Relaxed structures: LaPdGa2Si

Superlattices of LaPdGa2Si and LaPdGa2Ge were built with (100) interfaces. Each has n planes of Si and then n of Ge, and n was varied. Indices refer to the conventional cell of the ordered crystal (Imm2). On the tetragonal axes of the simpler crystal in which Ga and Pd aren't told apart, (100) is of the type {100}. Each stands free: its atoms and lattice relaxed, so the two kinds of layer share one in-plane lattice. The two pure crystals are given unstrained, in the same structure.

LaPdGa2Si (Imm2), relaxed in PBEsol (VASP):
{"group": "Imm2", "cell": {"a": 4.179, "b": 4.186, "c": 10.563}, "sites": [["Ga", "2a", 0, 0, 0.3833], ["Ga", "2b", 0, 0.5, 0.2495], ["La", "2a", 0, 0, 0.9998], ["Pd", "2b", 0, 0.5, 0.7401], ["Si", "2a", 0, 0, 0.6157]]}

La2Pd2Ga4SiGe (Pmm2), 1 + 1 superlattice, relaxed in PBEsol (VASP):
{"group": "Pmm2", "cell": {"a": 4.164, "b": 4.23, "c": 10.653}, "sites": [["Ga", "1a", 0, 0, 0.6221], ["Ga", "1b", 0, 0.5, 0.751], ["Ga", "1c", 0.5, 0, 0.2456], ["Ga", "1d", 0.5, 0.5, 0.1152], ["Ge", "1a", 0, 0, 0.3876], ["La", "1a", 0, 0, 0.9996], ["La", "1d", 0.5, 0.5, 0.5018], ["Pd", "1b", 0, 0.5, 0.2542], ["Pd", "1c", 0.5, 0, 0.7619], ["Si", "1d", 0.5, 0.5, 0.8841]]}

La2Pd2Ga4SiGe (Pmn21), 2 + 2 superlattice, relaxed in PBEsol (VASP):
{"group": "Pmn2_1", "cell": {"a": 4.231, "b": 8.33, "c": 10.652}, "sites": [["Ga", "2a", 0, 0.1215, 0.3847], ["Ga", "2a", 0, 0.3704, 0.7501], ["Ga", "2a", 0, 0.6237, 0.3778], ["Ga", "2a", 0, 0.8761, 0.7532], ["Ge", "2a", 0, 0.6237, 0.6129], ["La", "2a", 0, 0.1258, 0.9996], ["La", "2a", 0, 0.6265, 0.9992], ["Pd", "2a", 0, 0.3694, 0.2456], ["Pd", "2a", 0, 0.8754, 0.2382], ["Si", "2a", 0, 0.1219, 0.6154]]}

LaPdGa2Ge (Imm2), relaxed in PBEsol (VASP):
{"group": "Imm2", "cell": {"a": 4.186, "b": 4.254, "c": 10.699}, "sites": [["Ga", "2a", 0, 0, 0.3793], ["Ga", "2b", 0, 0.5, 0.2525], ["Ge", "2a", 0, 0, 0.6127], ["La", "2a", 0, 0, 0.9991], ["Pd", "2b", 0, 0.5, 0.7448]]}
